Crystal record: NaLiTiMoO6 (R3)

NaLiTiMoO6 was modelled from Li2TiMoO6 (R3; itself made from LiNbO3 by substitution) by replacing 50% of the Li by Na in an ordered pattern.

The geometry is from PBEsol (VASP, 520 eV cutoff) under symmetry constraints. Single-point runs followed with G0W0@PBEsol (VASP) and rSCAN (Quantum ESPRESSO). Values from the machine-learned potential PET-MAD-S 1.6+D3(BJ) follow a separate relaxation.

Computing times, on virtual CPUs of a shared server
Method | k-points | One run
PBEsol (VASP) | 7×7×7 | not given
rSCAN (Quantum ESPRESSO) | 7×7×7 | 11 min on 6 CPUs
G0W0@PBEsol (VASP) | 3×3×3 | not given
PET-MAD-S 1.6+D3(BJ) | n/a | under 1 s on 1 CPU
One run is the wall time to compute the 10-atom cell from scratch, at fixed geometry with those k-points, plus any analysis of its bands, orbitals and charges, which differs between methods.

The G0W0@PBEsol gap is rough, as its k-mesh is coarse.

data_NaLiTiMoO6
_symmetry_space_group_name_H-M 'R3'
_symmetry_Int_Tables_number 146
_cell_length_a 5.266
_cell_length_b 5.266
_cell_length_c 13.471
_cell_angle_alpha 90
_cell_angle_beta 90
_cell_angle_gamma 120
loop_
_atom_site_label
_atom_site_fract_x
_atom_site_fract_y
_atom_site_fract_z
Na1 0 0 0.2577
Li1 0 0 0.7889
O1 0.0664 0.3285 0.0658
O2 0.5778 0.0115 0.232
Ti1 0 0 0.5026
Mo1 0 0 0.0008

Na has 6 O at 2.28 to 2.50 Å; Li has 6 O at 2.12 to 2.25 Å; Ti has 6 O at 1.83 to 2.14 Å.

At 0 K, PBEsol finds no imaginary vibration at the zone centre. Its PBEsol energy of mixing from Li2TiMoO6 and Na2TiMoO6 in the R3 structure is +17 meV/atom.

Property | Method and value
Band gap (eV) | PBEsol gives 2.37, G0W0@PBEsol gives 3.82, rSCAN gives 2.74
Formation energy (eV/atom) | PBEsol gives −2.420
Volume per atom (Å³) | PBEsol gives 10.79, PET-MAD-S 1.6+D3(BJ) gives 10.70
Bulk modulus (GPa) | PET-MAD-S 1.6+D3(BJ) gives 99

In PBEsol the gap is nearly direct; the valence edge is mainly O p; the conduction edge is mainly Mo d, Ti d and O p.